Crystal record: ZrIrAuZn (I-4m2)

ZrIrAuZn was derived from ZrIrPtZn (I-4m2) by replacing Pt by Au.

The geometry is from r2SCAN (500 eV cutoff) under symmetry constraints. Values from the hybrid HSE06 follow a separate relaxation.

Computing times, on virtual CPUs of a shared AMD EPYC server
Method | k-points | One run
r2SCAN | 13×13×13 | 92 s on 1 CPU
r2SCAN+D3(BJ) | 13×13×13 | 55 s on 1 CPU
HSE06 | 11×11×11 | 44 s on 8 CPUs
HSE12s+SOC | 11×11×11 | 3 min on 16 CPUs
One run is the wall time to compute the 4-atom cell from scratch, at fixed geometry with those k-points, plus any analysis of its bands, orbitals and charges, which differs between methods.

The plasma energy is the unscreened one, from the bands' slopes on the Fermi surface, which was sampled on a fine grid of its own, and not on the k-mesh. It is not the plasmon's energy, which is shifted by transitions between bands. Among metals that have been measured, Drude fits to optical data mostly come within 10% of such values for simple and noble metals. They are up to about 40% lower for transition metals and their compounds, and lower still for strongly correlated ones. The mean over directions is a root mean square. Spin-orbit coupling can matter with Au and Ir: in tests on metals with 5d elements, it lowered the plasma energy by 5% typically and 17% at most. The product ρλ of resistivity and mean free path follows from the Fermi surface alone, which was sampled on a fine grid of its own, and not on the k-mesh. It assumes one mean free path λ for all electrons, and gives neither ρ nor λ by itself. The smaller it is, the less resistivity a thin film's or wire's surfaces add. As a guide to real films it is rough: among metals that have been measured, fits to resistivity against thickness match it for some, and are larger for most, at times tenfold. The mean over directions is a harmonic one. Spin-orbit coupling can matter with Au and Ir: in tests on W and Pt, it raised ρλ by 10 to 25%. HSE06 tends to make a metal's bands too wide and its moments too large, so a GGA is often nearer to measurement.

The crystal is tetragonal (I-4m2). Its primitive cell in extended XYZ format, in Å:
4
Lattice="-2.045 2.045 3.9238 2.045 -2.045 3.9238 2.045 2.045 -3.9238" pbc="T T T"
Zn 0 0 3.924
Zr 0 0 0
Ir 2.045 0 1.962
Au 0 2.045 1.962

Property | r2SCAN | HSE06
Formation energy (eV/atom) | −0.553 | −0.587
Volume per atom (Å³) | 16.41 | 16.35
Drude plasma energy (mean over directions), in eV | 1.67 | n/a
Resistivity times mean free path, ρλ (mean over directions), in 10⁻¹⁶ Ω m² | 70.0 | n/a

It has no band gap in r2SCAN. It has none in HSE06 or HSE12s+SOC either. With a finer grid through the Fermi surface, r2SCAN gives a Drude plasma energy (mean over directions) of 1.71 eV.

At 0 K, r2SCAN finds no imaginary vibration in a supercell of 256 atoms.